Relaxed structures: TaSb2

Films of TaSb2 with (001) faces were cut to different thicknesses. Each has the bulk's composition, and bare surfaces. The in-plane lattice was held at the bulk's, and all atoms relaxed.

The (001) surface of TaSb2 (C2/m), 7.1 Å film, relaxed in PBEsol (VASP):
6
Lattice="5.4314 -0.0002 0 -1.2159 3.425 0 0 0 18.5179" pbc="T T F"
Sb 3.488 1.238 6.536
Ta 0.622 0.221 7.078
Sb 0.95 2.266 8.988
Sb 3.527 3.18 9.53
Ta -0.36 1.8 11.44
Sb 2.205 0.783 11.982

The (001) surface of TaSb2 (C2/m), 14.3 Å film, relaxed in PBEsol (VASP):
12
Lattice="5.4314 -0.0002 0 -1.2159 3.425 0 0 0 25.6615" pbc="T T F"
Sb 3.476 1.234 6.512
Ta 0.604 0.214 7.084
Sb 0.944 2.263 8.987
Sb 3.518 3.177 9.52
Ta -0.441 1.772 11.499
Sb 2.235 0.793 12.009
Sb 3.719 3.249 13.653
Ta 0.964 2.271 14.163
Sb 2.437 0.865 16.141
Sb -0.421 1.779 16.675
Ta 1.135 0.403 18.577
Sb 2.479 2.808 19.149

The (001) surface of TaSb2 (C2/m), 21.4 Å film, relaxed in PBEsol (VASP):
18
Lattice="5.4314 -0.0002 0 -1.2159 3.425 0 0 0 32.8051" pbc="T T F"
Sb 3.478 1.235 6.51
Ta 0.601 0.213 7.086
Sb 0.947 2.264 8.987
Sb 3.519 3.178 9.521
Ta -0.439 1.772 11.497
Sb 2.239 0.795 12.013
Sb 3.721 3.249 13.649
Ta 0.969 2.272 14.171
Sb 2.424 0.861 16.154
Sb -0.424 1.778 16.652
Ta 1.031 0.366 18.634
Sb 2.495 2.814 19.156
Sb -0.238 1.844 20.792
Ta 2.44 0.866 21.308
Sb 2.697 2.886 23.284
Sb 1.054 0.374 23.818
Ta 1.399 2.425 25.719
Sb 3.954 1.404 26.295
